Relaxed structures from a DFT study of interstitial Cu in ZrSiO4 (I41/amd)

They can include metastable forms and reference structures, such as a clean host or a free molecule. Learned potentials proposed many of the starting structures, and made any amorphous part.

A periodic cell (CuO168Si42Zr42, charge -2, atomic moments summing to 0.8 μB), relaxed in r2SCAN:
253
Lattice="-13.2452 0 5.988 -6.6226 -13.2452 0 3.3113 3.3113 14.9701" pbc="T T T"
O -4.528 -8.283 0.308
Si -3.319 -5.027 0.732
O -6.515 -12.724 1.126
O -6.542 -10.309 1.147
O -9.932 -12.829 1.788
O -3.327 -6.249 1.796
O -3.373 -3.845 1.836
Si -6.493 -11.513 2.214
Si -6.61 -4.962 2.245
Zr -3.363 -1.797 2.265
O -5.451 -1.668 2.642
O -7.823 -8.275 2.655
O -5.392 -8.28 2.672
Cu -1.507 -0.225 2.764
O -12.064 -11.592 3.327
O -7.75 -11.518 3.266
O -7.835 -4.96 3.308
O -5.403 -4.984 3.325
Si -6.615 -8.289 3.743
Zr -9.917 -4.98 3.727
Zr -9.966 -11.605 3.755
Zr -3.283 -5.022 3.759
Si -6.64 -1.641 3.751
O -9.895 -7.065 4.139
O -9.906 -9.476 4.166
O -3.345 -7.09 4.181
O -9.951 -2.876 4.165
O -3.302 -2.917 4.19
O -3.624 -0.479 4.22
O -13.249 -9.49 4.813
O -6.613 -9.506 4.817
O -13.24 -7.058 4.823
O -6.622 -7.067 4.817
O -6.621 -2.871 4.811
O 0.088 -0.476 4.848
O -6.645 -0.427 4.828
Zr -6.588 -11.65 5.244
Zr -13.233 -11.558 5.246
Si -9.93 -8.266 5.234
Zr -13.197 -4.966 5.227
Zr -6.612 -4.964 5.237
Si -9.932 -1.648 5.232
Si -3.381 -1.678 5.252
O -17.741 -11.571 5.643
O -11.07 -5.1 5.568
O -15.319 -11.589 5.655
O -8.697 -11.633 5.656
O -11.157 -11.545 5.694
O -8.677 -4.965 5.673
O -4.536 -4.982 5.681
O -2.099 -4.992 5.702
O -15.331 -8.28 6.31
O -8.717 -8.257 6.318
O -4.528 -8.3 6.326
O -11.152 -8.244 6.311
O -8.707 -1.661 6.294
O -11.136 -1.596 6.306
O -2.14 -1.619 6.306
O -4.562 -1.746 6.369
Si -16.532 -11.591 6.73
Si -9.914 -11.586 6.733
Zr -6.626 -8.286 6.729
Si -9.927 -4.978 6.714
Zr -13.252 -8.158 6.766
Si -3.323 -4.975 6.755
Zr -13.222 -1.746 6.799
Zr -6.644 -1.645 6.752
O -12.779 -3.817 6.887
O -6.622 -10.369 7.161
O -13.238 -10.32 7.17
O -6.622 -6.194 7.169
O -13.354 -6.063 7.204
O -6.628 -3.746 7.165
O 0.009 0.437 7.173
O -6.605 0.464 7.166
O -16.533 -10.371 7.799
O -9.901 -10.36 7.803
O -9.947 -6.179 7.814
O -3.329 -6.194 7.827
O -3.312 -3.758 7.83
O -9.943 -3.748 7.775
O -9.902 0.444 7.81
O -3.318 0.446 7.816
Si -6.62 -11.585 8.232
Si -13.225 -11.548 8.224
Zr -16.553 -8.297 8.237
Zr -9.936 -8.267 8.227
Zr -3.312 -8.28 8.24
Si -6.641 -4.967 8.234
Si -13.349 -4.648 8.24
Zr -9.978 -1.652 8.225
Zr -3.32 -1.654 8.23
O -14.076 -2.988 8.512
O -14.468 -8.266 8.679
O -7.846 -8.28 8.662
O -5.404 -8.288 8.665
O -12.024 -8.237 8.657
O -12 -1.648 8.695
O -7.852 -1.646 8.659
O -5.41 -1.639 8.681
O -1.237 -1.647 8.652
O -18.57 -11.552 9.311
O -14.436 -11.573 9.31
O -12.008 -11.566 9.305
O -7.862 -4.965 9.304
O -5.42 -4.964 9.309
O -12.085 -4.824 9.32
O -1.215 1.663 9.308
O 1.224 1.663 9.301
O -14.494 -5.186 9.371
Si -13.417 -1.765 9.603
Zr -16.512 -11.602 9.738
Zr -9.927 -11.581 9.725
Si -13.239 -8.256 9.738
Si -6.627 -8.279 9.732
Zr -3.321 -4.961 9.734
Zr -9.996 -4.949 9.708
Si -0.01 -1.653 9.711
Si -6.639 -1.645 9.735
O -16.537 -9.52 10.167
O -9.937 -9.489 10.15
O -9.945 -7.05 10.155
O -3.313 -7.053 10.158
O -9.921 -2.877 10.152
O -3.315 -2.868 10.157
O -9.909 -0.431 10.169
O -3.313 -0.422 10.158
O -13.233 -9.494 10.795
O -6.629 -9.497 10.81
O -13.203 -7.075 10.844
O -6.624 -7.059 10.802
O -6.634 -2.867 10.807
O -6.629 -0.426 10.809
O -0.004 -0.431 10.788
O -13.305 -2.851 10.878
Zr -13.227 -11.579 11.224
Si -16.558 -8.304 11.238
Si -9.931 -8.27 11.225
Si -3.311 -8.275 11.225
Zr -13.266 -4.957 11.218
Zr -6.645 -4.963 11.217
Si -9.932 -1.661 11.226
Si -3.312 -1.646 11.224
Zr 0.008 1.656 11.229
O -11.162 -4.975 11.65
O -8.722 -4.966 11.648
O -4.54 -4.955 11.643
O -2.096 -4.956 11.648
O 2.088 1.696 11.621
O -17.752 -11.592 11.666
O -15.31 -11.59 11.665
O -4.521 1.663 11.652
O -2.084 1.666 11.653
O -15.335 -8.283 12.305
O -11.14 -8.288 12.309
O -8.708 -8.277 12.293
O -4.535 -8.276 12.287
O -11.13 -1.676 12.318
O -8.707 -1.66 12.298
O -4.533 -1.649 12.294
O -2.091 -1.643 12.293
Zr -13.237 -8.267 12.724
Zr -6.615 -8.28 12.729
Si -9.941 -4.972 12.717
Si -3.32 -4.96 12.715
Zr -13.253 -1.653 12.675
Zr -6.626 -1.654 12.723
Zr 0.015 -1.651 12.715
Si -9.912 1.653 12.732
Si -3.303 1.661 12.724
O -13.235 -10.366 13.148
O -6.627 -6.186 13.142
O -6.625 -3.747 13.147
O 0.007 0.44 13.135
O -6.597 -10.373 13.175
O -13.242 -6.195 13.17
O -13.248 -3.747 13.166
O -6.611 0.438 13.15
O -16.541 -10.372 13.802
O -9.926 -10.367 13.797
O -9.938 -6.19 13.793
O -3.318 -6.18 13.777
O -9.934 -3.757 13.796
O -3.318 -3.735 13.782
O -9.916 0.434 13.801
O -3.316 0.437 13.789
Zr -9.932 -8.277 14.222
Zr -3.289 -8.285 14.213
Si -13.248 -4.965 14.226
Si -6.623 -4.968 14.218
Zr -9.944 -1.663 14.214
Zr -3.309 -1.648 14.213
Si 0.017 1.639 14.239
Si -6.617 1.66 14.219
O -14.467 -8.277 14.646
O -12.025 -8.276 14.648
O -7.84 -8.275 14.637
O -12.022 -1.653 14.648
O -7.841 -1.655 14.64
O -5.402 -1.655 14.638
O -1.223 -1.688 14.624
O -5.392 -8.257 14.651
O -14.468 -4.973 15.301
O -12.026 -4.967 15.302
O -7.843 -4.97 15.288
O -5.399 -4.97 15.283
O -1.232 1.621 15.278
O 1.214 1.588 15.336
O -7.839 1.658 15.287
O -5.401 1.659 15.292
Si -13.247 -8.275 15.716
Si -6.622 -8.273 15.713
Zr -9.928 -4.966 15.719
Zr -3.303 -4.944 15.702
Si -6.622 -1.657 15.712
Zr -9.93 1.658 15.719
Zr -3.314 1.657 15.722
O -16.552 -9.489 16.135
O -9.946 -9.492 16.135
O -9.937 -7.057 16.139
O -9.931 -2.874 16.125
O -3.302 -2.864 16.135
O -9.936 -0.431 16.138
O -3.31 -0.436 16.134
O -13.25 -9.497 16.782
O -13.25 -7.053 16.784
O -6.638 -7.057 16.782
O -13.261 -2.872 16.778
O -6.61 -2.88 16.776
O -6.622 -0.431 16.777
Si -9.949 -8.277 17.215
Zr -13.244 -4.96 17.215
Zr -6.608 -4.979 17.222
Si -9.935 -1.657 17.203
Zr -6.631 1.656 17.215
O -11.148 -4.954 17.639
O -8.711 -4.954 17.639
O -8.723 1.679 17.628
O -4.551 1.663 17.648
O -15.334 -8.276 18.279
O -11.177 -8.268 18.273
O -11.168 -1.678 18.25
O -8.701 -1.669 18.253
Zr -13.239 -8.275 18.708
Si -9.928 -4.966 18.717
Si -9.949 1.676 18.705
O -13.235 -6.179 19.126
O -13.236 -3.745 19.133
O -6.616 2.878 19.12
O -9.989 0.419 19.698
O -9.954 2.89 19.771
Si -13.235 -4.966 20.206
O -12.029 -1.633 20.628

A periodic cell (CuO168Si42Zr42, charge +2, atomic moments summing to 1 μB), relaxed in r2SCAN:
253
Lattice="-13.2452 0 5.988 -6.6226 -13.2452 0 3.3113 3.3113 14.9701" pbc="T T T"
O -4.531 -8.282 0.331
Si -3.31 -4.953 0.744
O -6.71 -10.337 1.139
O -6.794 -12.793 1.22
O -9.921 -12.806 1.822
O -3.308 -6.171 1.819
O -3.313 -3.736 1.819
Si -6.751 -11.476 2.26
Si -6.624 -4.951 2.252
Zr -3.348 -1.654 2.256
O -7.842 -8.275 2.675
O -5.403 -8.283 2.664
O -1.217 -1.7 2.653
O -5.416 -1.646 2.676
O -12.031 -11.594 3.312
O -7.843 -4.957 3.325
O -5.403 -4.961 3.322
O -7.875 -11.506 3.38
Si -6.618 -8.279 3.744
Zr -9.933 -4.971 3.745
Zr -3.314 -4.955 3.746
Si -6.636 -1.657 3.746
Zr -9.968 -11.579 3.755
O -9.946 -9.499 4.167
O -9.938 -7.059 4.169
O -3.316 -7.048 4.166
O -9.971 -2.866 4.189
O -3.312 -2.866 4.164
O -3.298 -0.43 4.165
O -13.235 -9.51 4.811
O -6.588 -9.517 4.8
O -13.248 -7.077 4.81
O -6.622 -7.066 4.821
O -6.621 -2.874 4.82
O -6.636 -0.437 4.82
O -0.017 -0.411 4.79
Zr -13.213 -11.591 5.226
Si -9.936 -8.28 5.24
Zr -13.247 -5.014 5.219
Zr -6.618 -4.971 5.242
Si -9.93 -1.643 5.249
Si -3.297 -1.65 5.239
Zr -6.648 -11.587 5.285
O -15.305 -11.508 5.603
O -11.15 -11.597 5.67
O -8.717 -11.594 5.686
O -11.16 -4.982 5.668
O -8.715 -4.975 5.666
O -4.528 -4.964 5.664
O -2.09 -4.958 5.66
O -17.795 -11.648 5.832
O -15.338 -8.28 6.307
O -11.154 -8.285 6.315
O -8.711 -8.294 6.306
O -4.536 -8.265 6.318
O -8.716 -1.702 6.331
O -2.073 -1.657 6.304
O -11.167 -1.574 6.336
O -4.517 -1.648 6.308
Si -16.43 -11.477 6.723
Zr -13.243 -8.295 6.738
Zr -6.624 -8.272 6.742
Si -9.935 -5.006 6.73
Si -3.308 -4.964 6.736
Zr -13.372 -1.789 6.696
Zr -6.585 -1.665 6.728
Si -9.937 -11.599 6.752
O -13.246 -10.382 7.163
O -6.62 -10.375 7.163
O -13.248 -6.207 7.155
O -6.625 -6.187 7.162
O -13.232 -3.781 7.161
O -6.618 -3.748 7.163
O -6.638 0.429 7.162
O 0.009 0.438 7.162
Cu -11.59 0.205 7.484
O -9.94 -10.378 7.817
O -16.47 -10.338 7.844
O -9.93 -6.209 7.813
O -3.309 -6.183 7.81
O -9.946 -3.781 7.81
O -3.307 -3.745 7.808
O -3.312 0.426 7.816
O -9.764 0.451 7.763
Si -13.232 -11.599 8.238
Zr -9.935 -8.298 8.234
Zr -3.315 -8.269 8.236
Zr -16.551 -8.231 8.239
Si -13.242 -5.005 8.24
Si -6.621 -4.969 8.236
Zr -3.288 -1.661 8.238
Si 0.001 1.654 8.244
Zr -9.806 -1.789 8.276
O -12.011 -1.574 8.635
O -14.466 -8.277 8.66
O -12.027 -8.289 8.659
O -7.843 -8.284 8.656
O -5.404 -8.277 8.663
O -7.796 -1.677 8.67
O -5.375 -1.653 8.655
O -1.204 -1.656 8.654
O -18.63 -11.649 9.138
O -14.453 -11.596 9.319
O -12.02 -11.598 9.311
O -14.463 -4.973 9.304
O -12.018 -4.984 9.302
O -7.846 -4.961 9.304
O -5.403 -4.972 9.309
O -1.221 1.651 9.308
O 1.22 1.658 9.313
Si -13.245 -8.282 9.732
Si -6.626 -8.279 9.731
Zr -9.929 -5.013 9.75
Zr -3.309 -4.961 9.727
Si -6.571 -1.657 9.746
Si 0.014 -1.655 9.729
Si -13.248 -1.642 9.723
Zr -3.309 1.646 9.737
Zr -16.495 -11.545 9.779
O -9.915 -0.441 10.119
O -16.566 -9.485 10.17
O -9.937 -9.51 10.158
O -9.937 -7.075 10.157
O -3.295 -7.054 10.163
O -9.91 -2.883 10.159
O -3.302 -2.874 10.156
O -3.3 -0.439 10.158
O -13.252 -9.502 10.805
O -6.625 -9.497 10.806
O -13.244 -7.06 10.803
O -6.63 -7.06 10.805
O -13.208 -2.866 10.782
O -6.598 -2.877 10.81
O -6.604 -0.432 10.806
O 0.013 -0.436 10.802
Si -16.563 -8.258 11.237
Si -9.943 -8.294 11.23
Si -3.299 -8.275 11.228
Zr -13.244 -4.971 11.226
Zr -6.618 -4.968 11.23
Si -3.304 -1.657 11.231
Si -9.923 -1.642 11.224
Zr -6.601 1.657 11.243
Zr -0.007 1.654 11.228
O -17.776 -11.591 11.618
O -11.149 -4.97 11.647
O -4.528 -4.959 11.65
O -2.087 -4.954 11.646
O -15.345 -11.58 11.657
O -8.713 -4.977 11.651
O -4.53 1.654 11.655
O -2.094 1.657 11.655
O 2.087 1.668 11.66
O -15.341 -8.268 12.303
O -11.161 -8.283 12.3
O -8.723 -8.283 12.3
O -4.528 -8.271 12.298
O -4.524 -1.652 12.304
O -2.086 -1.655 12.304
O -11.15 -1.639 12.282
O -8.706 -1.642 12.295
Si -16.573 -11.585 12.728
Zr -13.25 -8.275 12.723
Zr -6.649 -8.275 12.713
Si -9.932 -4.966 12.725
Si -3.306 -4.947 12.715
Zr -13.234 -1.662 12.724
Zr -6.612 -1.656 12.732
Zr -0.001 -1.659 12.721
Si -3.312 1.659 12.728
O -6.64 -10.366 13.149
O -13.245 -6.183 13.144
O -13.238 -3.745 13.139
O -6.627 -3.746 13.148
O -0.022 0.435 13.145
O -13.252 -10.369 13.153
O -6.618 -6.187 13.151
O -6.629 0.439 13.151
O -16.578 -10.364 13.794
O -9.944 -10.367 13.797
O -9.937 -6.184 13.797
O -3.303 -6.174 13.783
O -9.932 -3.74 13.789
O -3.307 -3.737 13.799
O -9.949 0.439 13.793
O -3.316 0.44 13.8
Zr -9.943 -8.276 14.218
Zr -3.377 -8.233 14.175
Si -13.243 -4.963 14.217
Si -6.624 -4.964 14.221
Zr -9.926 -1.654 14.22
Zr -3.309 -1.641 14.222
Si -6.634 1.657 14.225
Si -0.05 1.655 14.209
O -14.47 -8.28 14.642
O -12.028 -8.277 14.645
O -7.851 -8.279 14.643
O -5.418 -8.279 14.636
O -12.015 -1.655 14.639
O -1.217 -1.651 14.644
O -7.84 -1.649 14.649
O -5.401 -1.649 14.651
O -14.462 -4.962 15.29
O -12.024 -4.964 15.291
O -7.842 -4.964 15.295
O -5.403 -4.955 15.293
O 1.175 1.638 15.284
O -7.854 1.655 15.299
O -5.418 1.657 15.301
O -1.246 1.664 15.299
Si -13.251 -8.279 15.708
Si -6.64 -8.275 15.717
Zr -9.933 -4.964 15.713
Zr -3.318 -4.918 15.714
Si -6.621 -1.65 15.723
Zr -9.94 1.657 15.722
Zr -3.333 1.66 15.717
O -9.936 -9.499 16.136
O -9.93 -7.056 16.135
O -9.931 -2.873 16.138
O -3.311 -2.859 16.148
O -9.931 -0.43 16.147
O -3.314 -0.424 16.148
O -16.544 -9.497 16.151
O -13.255 -9.495 16.791
O -13.251 -7.063 16.789
O -6.625 -7.058 16.79
O -13.237 -2.875 16.789
O -6.621 -2.869 16.796
O -6.628 -0.432 16.801
Si -9.934 -8.277 17.199
Zr -13.247 -4.959 17.207
Zr -6.627 -4.959 17.214
Si -9.932 -1.656 17.212
Zr -6.632 1.651 17.218
O -11.159 -4.983 17.64
O -8.716 -4.969 17.634
O -4.548 1.654 17.65
O -8.715 1.671 17.659
O -15.34 -8.281 18.324
O -11.153 -8.282 18.266
O -11.151 -1.666 18.287
O -8.716 -1.66 18.291
Zr -13.222 -8.276 18.667
Si -9.934 -4.982 18.704
Si -9.941 1.668 18.719
O -13.244 -3.754 19.132
O -13.28 -6.206 19.151
O -6.603 2.9 19.164
O -9.955 0.427 19.783
O -9.95 2.87 19.823
Si -13.251 -4.968 20.208
O -12.019 -1.644 20.635

A periodic cell (CuO168Si42Zr42, charge -3), relaxed in r2SCAN:
253
Lattice="-13.2452 0 5.988 -6.6226 -13.2452 0 3.3113 3.3113 14.9701" pbc="T T T"
O -4.553 -8.276 0.32
Si -3.334 -4.967 0.736
O -6.629 -12.813 1.164
O -6.624 -10.372 1.175
O -9.929 -12.818 1.831
O -3.336 -6.186 1.814
O -3.34 -3.749 1.818
Si -6.628 -11.594 2.24
Zr -3.32 -1.662 2.24
Si -6.636 -4.966 2.26
O -1.232 -1.668 2.62
O -7.844 -8.29 2.684
O -5.408 -8.289 2.683
O -5.412 -1.671 2.679
O -12.025 -11.606 3.329
O -7.853 -11.579 3.298
O -7.854 -4.968 3.33
O -5.416 -4.967 3.332
Zr -9.925 -11.597 3.749
Zr -9.946 -4.958 3.746
Zr -3.337 -4.964 3.747
Si -6.625 -8.28 3.76
Si -6.631 -1.672 3.752
O -9.926 -9.501 4.176
O -9.932 -7.057 4.17
O -3.336 -7.05 4.167
O -9.938 -2.868 4.168
O -3.295 -2.872 4.182
O -3.319 -0.442 4.156
O -0.025 -0.422 4.72
O -13.26 -9.507 4.819
O -6.627 -9.5 4.833
O -13.258 -7.065 4.806
O -6.633 -7.065 4.824
O -6.624 -2.89 4.827
O -6.62 -0.449 4.82
Zr -13.251 -11.602 5.241
Zr -6.577 -11.592 5.231
Si -9.938 -8.275 5.243
Zr -13.276 -4.968 5.213
Si -9.929 -1.642 5.231
Zr -6.635 -5 5.268
Si -3.299 -1.644 5.25
O -2.109 -4.979 5.648
O -17.787 -11.59 5.661
O -15.339 -11.592 5.659
O -11.159 -11.57 5.653
O -8.72 -11.631 5.667
O -11.176 -4.967 5.655
O -8.733 -4.968 5.657
O -4.542 -4.97 5.676
O -15.36 -8.275 6.294
O -11.169 -8.267 6.296
O -8.722 -8.281 6.318
O -4.55 -8.309 6.305
O -11.155 -1.641 6.294
O -8.709 -1.645 6.305
O -4.52 -1.643 6.315
O -2.077 -1.58 6.319
Si -16.562 -11.587 6.724
Si -9.946 -11.559 6.732
Zr -13.263 -8.285 6.714
Si -9.955 -4.965 6.726
Si -3.312 -4.981 6.746
Zr -13.254 -1.658 6.709
Zr -6.642 -8.401 6.781
Zr -6.6 -1.677 6.751
O 0.448 0.488 6.891
O -13.296 -6.197 7.12
O -13.289 -3.749 7.112
O -6.742 -10.508 7.203
O -13.25 -10.379 7.155
O -6.651 -6.232 7.171
O -6.642 -3.782 7.167
O -6.615 0.43 7.157
O -16.558 -10.363 7.79
O -9.959 -10.33 7.787
O -9.948 -6.191 7.784
O -3.34 -6.204 7.805
O -9.942 -3.733 7.777
O -3.296 -3.735 7.789
O -9.934 0.44 7.795
O -3.374 0.496 7.826
Si -13.238 -11.596 8.23
Zr -16.567 -8.27 8.216
Zr -9.946 -8.269 8.236
Zr -3.319 -8.272 8.236
Si -13.289 -4.971 8.177
Si -6.633 -5.01 8.245
Zr -9.93 -1.651 8.222
Si -0.119 1.325 8.236
Zr -3.236 -1.575 8.257
Cu -1.238 -3.241 8.469
O -0.876 -0.38 8.493
O -14.48 -8.297 8.628
O -12.045 -8.282 8.63
O -12.034 -1.675 8.618
O -7.824 -1.652 8.649
O -5.388 -1.674 8.649
O -7.856 -8.308 8.678
O -5.421 -8.317 8.658
O -12.059 -4.97 9.208
O -18.639 -11.578 9.276
O -14.464 -11.594 9.293
O -12.03 -11.579 9.309
O -14.509 -4.97 9.251
O -7.864 -4.981 9.312
O -5.434 -4.994 9.319
O 1.147 1.495 9.308
O -7.885 -11.399 9.364
Si -0.171 -1.576 9.586
Zr -16.545 -11.571 9.714
Zr -9.918 -11.561 9.746
Si -13.262 -8.295 9.703
Si -6.631 -8.301 9.746
Zr -9.944 -4.96 9.721
Si -13.262 -1.663 9.688
Si -6.602 -1.669 9.728
Zr -3.318 -4.986 9.811
O -16.531 -9.472 10.121
O -9.921 -7.076 10.127
O -9.89 -2.844 10.101
O -9.948 -0.417 10.148
O -9.996 -9.494 10.16
O -3.344 -7.094 10.164
O -3.444 -2.881 10.2
O -3.276 -0.436 10.173
O -13.284 -7.065 10.748
O -13.293 -2.882 10.741
O -13.246 -9.502 10.788
O -6.578 -9.497 10.833
O -6.651 -7.07 10.809
O -6.642 -2.879 10.813
O -0.076 -0.454 10.85
O -6.602 -0.436 10.789
Zr -13.274 -4.96 11.126
Si -16.573 -8.277 11.221
Si -9.937 -8.271 11.225
Si -3.331 -8.309 11.232
Si -9.91 -1.655 11.206
Si -3.351 -1.661 11.246
Zr -0.029 1.634 11.211
Zr -6.615 1.651 11.225
Zr -6.739 -4.975 11.253
O -11.153 -4.95 11.413
O -17.7 -11.456 11.56
O 2.075 1.654 11.639
O -15.306 -11.58 11.656
O -8.821 -4.975 11.685
O -4.616 -4.996 11.703
O -4.539 1.649 11.662
O -2.11 1.666 11.685
O -2.159 -4.974 11.752
O -15.353 -8.278 12.291
O -8.708 -8.336 12.28
O -4.538 -8.286 12.317
O -11.15 -8.227 12.301
O -11.119 -1.737 12.272
O -2.142 -1.687 12.327
O -8.689 -1.611 12.269
O -4.563 -1.613 12.325
Si -16.552 -11.572 12.703
Zr -13.254 -8.254 12.704
Zr -6.633 -8.29 12.729
Zr -6.642 -1.656 12.737
Zr -0.02 -1.663 12.665
Zr -13.204 -1.585 12.735
Si -3.33 1.657 12.745
Si -10.159 -4.99 12.81
Si -3.4 -4.973 12.769
O -13.101 -3.799 13.043
O -13.181 -6.215 13.08
O -6.621 0.442 13.148
O -13.235 -10.362 13.152
O -6.629 -10.37 13.157
O -6.658 -6.199 13.179
O -6.653 -3.746 13.177
O -0.024 0.432 13.157
O -16.581 -10.37 13.798
O -9.964 -10.372 13.815
O -9.666 -6.253 13.831
O -3.365 -6.195 13.838
Si -12.242 -5.039 13.774
O -3.389 -3.751 13.84
O -9.725 -3.711 13.83
O -9.946 0.44 13.756
O -3.33 0.438 13.818
Zr -9.915 -8.253 14.232
Zr -3.319 -8.278 14.223
Si -6.642 -4.972 14.239
Zr -9.954 -1.689 14.215
Zr -3.324 -1.658 14.234
Si -6.641 1.662 14.221
Si -0.02 1.651 14.216
O -14.474 -8.282 14.636
O -12.024 -8.234 14.647
O -7.832 -8.331 14.659
O -5.399 -8.281 14.662
O -12.002 -1.673 14.657
O -5.408 -1.655 14.669
O -1.254 -1.656 14.658
O -7.842 -1.62 14.653
O -5.409 -4.974 15.307
O -7.867 1.655 15.285
O -5.425 1.652 15.303
O -1.235 1.659 15.3
O 1.203 1.655 15.284
O -12.029 -4.984 15.387
O -7.808 -4.963 15.366
O -14.589 -4.935 15.452
Si -13.254 -8.252 15.708
Si -6.619 -8.289 15.728
Zr -3.326 -4.97 15.736
Si -6.634 -1.646 15.728
Zr -10.002 1.63 15.685
Zr -3.329 1.657 15.726
Zr -9.895 -4.964 15.759
O -16.582 -9.525 16.144
O -9.927 -0.434 16.137
O -9.939 -9.509 16.161
O -9.923 -7.066 16.174
O -9.917 -2.883 16.174
O -3.32 -2.88 16.17
O -3.326 -0.435 16.16
O -13.247 -9.491 16.769
O -13.27 -7.063 16.806
O -6.631 -7.068 16.799
O -6.629 -2.867 16.803
O -13.21 -2.8 16.818
O -6.628 -0.429 16.804
Zr -13.335 -4.905 17.131
Si -9.935 -8.29 17.229
Zr -6.622 -4.968 17.228
Si -9.941 -1.647 17.212
Zr -6.647 1.67 17.208
O -11.168 -4.974 17.644
O -8.725 1.658 17.629
O -8.714 -4.981 17.669
O -4.542 1.649 17.65
O -15.353 -8.298 18.289
O -11.154 -8.294 18.298
O -11.144 -1.627 18.299
O -8.717 -1.646 18.285
Zr -13.255 -8.251 18.693
Si -9.964 -4.977 18.71
Si -9.948 1.659 18.692
O -13.273 -6.199 19.145
O -13.28 -3.738 19.135
O -6.626 2.885 19.125
O -9.94 0.444 19.768
O -9.95 2.874 19.773
Si -13.273 -4.963 20.186
O -12.045 -1.655 20.63

A periodic cell (CuO64Si16Zr16, charge -3), relaxed in r2SCAN:
97
Lattice="6.6226 -6.6226 5.988 6.6226 6.6226 5.988 -6.6226 -6.6226 5.988" pbc="T T T"
O -1.24 -1.639 2.69
O 1.203 -1.626 2.672
Si -0.01 -1.635 3.735
Zr 3.488 2.059 3.971
O 3.321 -0.396 4.14
O 3.282 -2.876 4.198
O 0.008 -2.858 4.798
O -0.008 -0.411 4.797
Si 3.3 -1.603 5.214
Zr -0.013 -4.905 5.261
O -2.097 -4.939 5.612
O 2.083 -4.954 5.702
O 4.534 -4.952 5.664
O -4.54 -4.916 5.685
O 2.082 1.531 5.703
O 4.655 1.556 5.815
O 2.073 -1.612 6.311
O 4.507 -1.619 6.302
Si -3.283 -4.972 6.743
Si 3.323 -4.943 6.744
Zr -0.019 -1.575 6.727
Zr 6.578 -1.626 6.718
Si 3.32 1.696 6.74
Zr 6.602 4.958 6.721
O 6.631 -6.169 7.149
O 0.015 -6.143 7.169
O -0.043 -3.714 7.185
O 6.599 -3.717 7.183
O 6.67 0.462 7.165
O 6.673 2.891 7.212
O -3.267 -6.279 7.644
O 3.357 -6.146 7.826
O -3.151 -3.748 7.777
O 3.322 -3.714 7.801
O 3.267 0.464 7.845
O 3.279 2.877 7.853
Zr 3.301 -8.253 8.181
Si 6.631 -4.958 8.226
Zr 3.138 -1.628 8.25
Zr -3.317 -8.211 8.256
Si 0.042 -4.94 8.254
Si 6.641 1.662 8.252
O 7.636 -1.437 8.623
O -1.207 -8.263 8.656
O 1.216 -8.253 8.681
O 1.076 -1.77 8.704
O 5.224 -1.576 8.659
O 1.297 -4.96 9.278
O 5.418 -4.964 9.307
O 7.858 -4.94 9.288
O 5.396 1.66 9.288
O -1.113 -5.01 9.372
O 7.833 1.655 9.352
Si -0.007 -8.281 9.742
Zr 3.34 -4.954 9.746
Si -0.326 -1.756 9.736
Si 6.416 -1.495 9.717
Zr 3.3 1.678 9.737
Cu 8.368 -2.93 9.77
Zr 9.927 1.572 9.758
O -1.965 -2.554 9.914
O 3.258 -9.486 10.138
O 3.282 -7.038 10.162
O 3.288 -2.871 10.167
O 9.926 -0.491 10.208
O 3.227 -0.427 10.184
O 6.535 -2.797 10.739
O -0.031 -9.518 10.791
O 0.032 -7.073 10.822
O -0.153 -0.483 10.809
O 6.505 -0.352 10.839
O 0.198 -2.891 10.873
Si 9.988 -2.02 11.136
Zr -0.001 -11.634 11.213
Si 3.272 -8.276 11.22
Zr 6.667 -4.966 11.235
Zr 0.056 -4.945 11.256
Si 3.285 -1.658 11.252
O 2.136 -4.963 11.658
O 4.564 -4.955 11.683
O 4.547 -8.288 12.204
O 2.067 -8.294 12.305
O 2.086 -1.658 12.33
O 4.551 -1.691 12.264
O 8.716 -1.611 12.34
O 11.141 -1.702 12.364
Zr 6.66 -1.607 12.744
Si 3.335 -4.931 12.751
O 6.729 -6.094 13.079
O 6.651 -3.695 13.155
O 3.262 -6.146 13.815
O 3.319 -3.716 13.815
Si 6.631 -4.937 14.207
Zr 3.426 -8.255 14.275
O 5.479 -7.759 14.384
O 5.399 -4.953 15.263
O 7.819 -4.976 15.315
